Ti5CoSn3 (P63/mcm)

The starting structure is Materials Project mp-1208283.

Method
VASP relaxed the atoms and the lattice in PBE, with PBE PAW potentials (Ti_pv, Co, Sn_d), a 520 eV cutoff, Gaussian smearing of 0.1 eV and 4×4×5 k-points along the computed cell's own vectors. The spins are collinear and spin–orbit coupling is left out, so no moment has an orbital part. An atom's moment is the part within a sphere round it, so the atoms' moments needn't add up to the cell's.

Computing times, on virtual CPUs of a shared server
Method | k-points | Work | Runs | Total CPU time
PBE (VASP) | 4×4×5 | 1 cell of 18 atoms, relaxed | 3 | 81 min
A total includes any relaxation, mostly from another method's geometry, and further runs for band edges, spin states, other properties or references, whose cells and meshes can differ.

The PBE formation energy is against the pure elements, each relaxed by the same method, and has no fitted corrections. In a test on known compounds, such values lay typically 0.05 eV per atom from measured enthalpies, and over 0.18 in one case of ten. It doesn't show whether the crystal is stable against other compounds.

Structure
The crystal is hexagonal, P63/mcm (No. 193), with a = 8.240 Å, c = 5.463 Å. These and the sites are of the conventional cell, and the computed one has 18 atoms.

Element | Site | Position | Spin moment in PBE (μB)
Ti | 6g | 0, 0.2467, 3/4 | 0.00
Ti | 4d | 1/3, 2/3, 0 | 0.00
Co | 2b | 0, 0, 0 | 0.00
Sn | 6g | 0, 0.3959, 1/4 | 0.00

Results
Property | Method and value
Net spin moment of the 18-atom cell | PBE gives 0.00 μB
Formation energy | PBE gives −0.373 eV/atom
Volume | PBE gives 17.84 Å³ per atom

In PBE the state given has no atom with a moment of 0.1 μB or more, and no gap or one of under 0.1 eV. Its spins started with sizes of 2.5 μB on Co. The crystal was first relaxed from a start with parallel spins, and one other pattern of signs was then tried at that geometry. That ended with much the same moments as the first. An order that wasn't tried may lie lower. The relaxation kept the symmetry of the atoms and their starting spins. Any distortions of under 0.02 Å were then averaged out.